Orthorhombic Hf2MoTiN2 from first principles

This crystal was derived from Hf2ZrTiN2 (Amm2; itself made from Hf2N by substitution) by replacing Zr by Mo.

Method
The geometry is from r2SCAN (our DFT code, 500 eV cutoff) under symmetry constraints. Values from PBEsol (our DFT code) follow a separate relaxation.

Computing times, on virtual CPUs of a shared AMD EPYC server
Method | k-points | One run
r2SCAN (our DFT code) | 11×7×7 | 54 s on 1 CPU
PBEsol (our DFT code) | 11×7×7 | 52 s on 1 CPU
r2SCAN+D3(BJ) (our DFT code) | 11×7×7 | 50 s on 1 CPU
OFR2 (VASP) | 11×7×7 | not given
HSE06 (our DFT code) | 9×6×6 | 82 s on 4 CPUs
One run is the wall time to compute the 6-atom cell from scratch, at fixed geometry with those k-points, plus any analysis of its bands, orbitals and charges, which differs between methods.

The plasma energy is the unscreened one, from the bands' slopes on the Fermi surface, which was sampled on a fine grid of its own, and not on the k-mesh. It is not the plasmon's energy, which is shifted by transitions between bands. Among metals that have been measured, Drude fits to optical data mostly come within 10% of such values for simple and noble metals. They are up to about 40% lower for transition metals and their compounds, and lower still for strongly correlated ones. The mean over directions is a root mean square. Spin-orbit coupling can matter with Hf: in tests on metals with 5d elements, it lowered the plasma energy by 5% typically and 17% at most. The product ρλ of resistivity and mean free path follows from the Fermi surface alone, which was sampled on a fine grid of its own, and not on the k-mesh. It assumes one mean free path λ for all electrons, and gives neither ρ nor λ by itself. The smaller it is, the less resistivity a thin film's or wire's surfaces add. As a guide to real films it is rough: among metals that have been measured, fits to resistivity against thickness match it for some, and are larger for most, at times tenfold. The mean over directions is a harmonic one. Spin-orbit coupling can matter with Hf: in tests on W and Pt, it raised ρλ by 10 to 25%.

Structure
The crystal is orthorhombic, Amm2 (No. 38), with a = 3.160 Å, b = 7.482 Å, c = 6.962 Å. Its sites are N 2a (0, 0, 0.992), 2b (1/2, 0, 0.506); Ti 2b (1/2, 0, 0.798); Mo 2b (1/2, 0, 0.205); Hf 4d (0, 0.211, 0.499).

Stability
At 0 K, PBEsol finds it unstable, with imaginary vibration at the zone centre (down to 36i cm⁻¹).

Properties
Method | Formation energy (eV/atom) | Volume per atom (Å³) | Drude plasma energy (mean over directions), in eV | Resistivity times mean free path, ρλ (mean over directions), in 10⁻¹⁶ Ω m²
r2SCAN | −1.151 | 13.72 | 3.50 | 15.8
PBEsol | −1.170 | 13.46 | 3.55 | 14.8

It has no band gap in r2SCAN, and the states at the Fermi level are mainly Mo d, Hf d and Ti d. It has none in HSE06 either.